Relaxed structures: PbZnSe2

Biaxial strain was applied to PbZnSe2 in the (0001) plane. Positive strain is tensile. Indices refer to the conventional cell of the ordered crystal (R-3m). The atoms and the rest of the lattice relaxed, so that the only stress is the imposed one.

PbZnSe2 (R-3m), -1.2% biaxial strain in the (0001) plane, relaxed in PBEsol:
{"group": "R-3m", "cell": {"a": 3.938, "c": 20.25}, "sites": [["Pb", "3a", 0, 0, 0], ["Se", "6c", 0, 0, 0.2353], ["Zn", "3b", 0, 0, 0.5]]}

PbZnSe2 (R-3m), -2.4% biaxial strain in the (0001) plane, relaxed in PBEsol:
{"group": "R-3m", "cell": {"a": 3.891, "c": 20.485}, "sites": [["Pb", "3a", 0, 0, 0], ["Se", "6c", 0, 0, 0.2351], ["Zn", "3b", 0, 0, 0.5]]}

PbZnSe2 (R-3m), -3.6% biaxial strain in the (0001) plane, relaxed in PBEsol:
{"group": "R-3m", "cell": {"a": 3.843, "c": 20.72}, "sites": [["Pb", "3a", 0, 0, 0], ["Se", "6c", 0, 0, 0.235], ["Zn", "3b", 0, 0, 0.5]]}

PbZnSe2 (R-3m), -3.6% biaxial strain in the (0001) plane, other dimensions held, relaxed in PBEsol:
{"group": "R-3m", "cell": {"a": 3.843, "c": 20.017}, "sites": [["Pb", "3a", 0, 0, 0], ["Se", "6c", 0, 0, 0.2351], ["Zn", "3b", 0, 0, 0.5]]}
